Relaxed structures: NbWMo2

In NbWMo2, every W atom was replaced by Ru or Ta. Each began in the structure of NbWMo2, and the atoms and the lattice relaxed within its symmetry.

NbRuMo2 (Fm-3m), relaxed in PBE (CP2K):
{"group": "Fm-3m", "cell": {"a": 6.325}, "sites": [["Mo", "8c", 0.25, 0.25, 0.25], ["Nb", "4b", 0, 0, 0.5], ["Ru", "4a", 0, 0, 0]]}
